Relaxed structures: YCl3

Hydrostatic pressure was applied to YCl3. The atoms and the lattice relaxed at each pressure.

YCl3 (P63/m), at 1 GPa, relaxed in r2SCAN (VASP):
{"group": "P6_3/m", "cell": {"a": 7.351, "c": 3.994}, "sites": [["Cl", "6h", 0.09, 0.3902, 0.75], ["Y", "2c", "1/3", "2/3", 0.25]]}

YCl3 (P63/m), at 1 GPa, relaxed in PBEsol (VASP):
{"group": "P6_3/m", "cell": {"a": 7.228, "c": 3.965}, "sites": [["Cl", "6h", 0.088, 0.3881, 0.75], ["Y", "2c", "1/3", "2/3", 0.25]]}

YCl3 (P63/m), at 2 GPa, relaxed in r2SCAN (VASP):
{"group": "P6_3/m", "cell": {"a": 7.256, "c": 4.008}, "sites": [["Cl", "6h", 0.0882, 0.3873, 0.75], ["Y", "2c", "1/3", "2/3", 0.25]]}

YCl3 (P63/m), at 2 GPa, relaxed in PBEsol (VASP):
{"group": "P6_3/m", "cell": {"a": 7.15, "c": 3.968}, "sites": [["Cl", "6h", 0.0869, 0.3855, 0.75], ["Y", "2c", "1/3", "2/3", 0.25]]}

YCl3 (P63/m), at 3 GPa, relaxed in r2SCAN (VASP):
{"group": "P6_3/m", "cell": {"a": 7.18, "c": 4.013}, "sites": [["Cl", "6h", 0.0871, 0.3849, 0.75], ["Y", "2c", "1/3", "2/3", 0.25]]}

YCl3 (P63/m), at 3 GPa, relaxed in PBEsol (VASP):
{"group": "P6_3/m", "cell": {"a": 7.085, "c": 3.967}, "sites": [["Cl", "6h", 0.0861, 0.3833, 0.75], ["Y", "2c", "1/3", "2/3", 0.25]]}
